Relaxed structures: Au3Cu5

One point defect at a time was put into Au3Cu5: Cu vacancy (site 1 of 3); Cu-on-Au antisite (next to 4 Au and 8 Cu). The perfect cell has 32 atoms. Its lattice was held, and the atoms relaxed.

Au3Cu5 (Cmmm), relaxed in PBEsol:
{"group": "Cmmm", "cell": {"a": 7.437, "b": 7.664, "c": 3.806}, "sites": [["Au", "2b", 0, 0.5, 0], ["Au", "4j", 0, 0.2359, 0.5], ["Cu", "2a", 0, 0, 0], ["Cu", "4e", 0.25, 0.25, 0], ["Cu", "4h", 0.2493, 0.5, 0.5]]}

A neutral Cu vacancy (site 1 of 3) in Au3Cu5 (Cmmm), 32-atom cell, relaxed in r2SCAN:
{"group": "Fmmm", "cell": {"a": 7.666, "b": 14.947, "c": 15.445}, "sites": [["Au", "8h", 0, 0.2461, 0], ["Au", "8i", 0, 0, 0.2497], ["Au", "16j", 0.25, 0.25, 0.1326], ["Au", "16n", 0.2453, 0, 0.1145], ["Cu", "4b", 0, 0, 0.5], ["Cu", "8c", 0, 0.25, 0.25], ["Cu", "16k", 0.25, 0.1237, 0.25], ["Cu", "16m", 0, 0.1242, 0.3759], ["Cu", "16m", 0, 0.1249, 0.1266], ["Cu", "16o", 0.2449, 0.126, 0.5]]}

A neutral Cu vacancy (site 1 of 3) in Au3Cu5 (Cmmm), 32-atom cell, relaxed in PBEsol:
{"group": "Fmmm", "cell": {"a": 7.612, "b": 14.874, "c": 15.328}, "sites": [["Au", "8h", 0, 0.2473, 0], ["Au", "8i", 0, 0, 0.2499], ["Au", "16j", 0.25, 0.25, 0.1322], ["Au", "16n", 0.2452, 0, 0.1151], ["Cu", "4b", 0, 0, 0.5], ["Cu", "8c", 0, 0.25, 0.25], ["Cu", "16k", 0.25, 0.1238, 0.25], ["Cu", "16m", 0, 0.124, 0.3759], ["Cu", "16m", 0, 0.1249, 0.1261], ["Cu", "16o", 0.247, 0.1258, 0.5]]}

A neutral Cu-on-Au antisite (next to 4 Au and 8 Cu) in Au3Cu5 (Cmmm), 32-atom cell, relaxed in r2SCAN:
{"group": "Fmmm", "cell": {"a": 7.666, "b": 14.947, "c": 15.445}, "sites": [["Au", "4a", 0, 0, 0], ["Au", "8c", 0, 0.25, 0.25], ["Au", "16j", 0.25, 0.25, 0.1171], ["Au", "16n", 0.2421, 0, 0.371], ["Cu", "4b", 0, 0, 0.5], ["Cu", "8h", 0, 0.2481, 0], ["Cu", "8i", 0, 0, 0.2485], ["Cu", "16k", 0.25, 0.1238, 0.25], ["Cu", "16m", 0, 0.1236, 0.1256], ["Cu", "16m", 0, 0.1247, 0.3784], ["Cu", "16o", 0.2409, 0.1224, 0.5]]}

A neutral Cu-on-Au antisite (next to 4 Au and 8 Cu) in Au3Cu5 (Cmmm), 32-atom cell, relaxed in PBEsol:
{"group": "Fmmm", "cell": {"a": 7.612, "b": 14.874, "c": 15.328}, "sites": [["Au", "4b", 0, 0, 0.5], ["Au", "8c", 0, 0.25, 0.25], ["Au", "16j", 0.25, 0.25, 0.1177], ["Au", "16n", 0.2424, 0, 0.1287], ["Cu", "4a", 0, 0, 0], ["Cu", "8h", 0, 0.2479, 0.5], ["Cu", "8i", 0, 0, 0.2515], ["Cu", "16k", 0.25, 0.1238, 0.25], ["Cu", "16m", 0, 0.1237, 0.3745], ["Cu", "16m", 0, 0.1247, 0.122], ["Cu", "16o", 0.2416, 0.1227, 0]]}
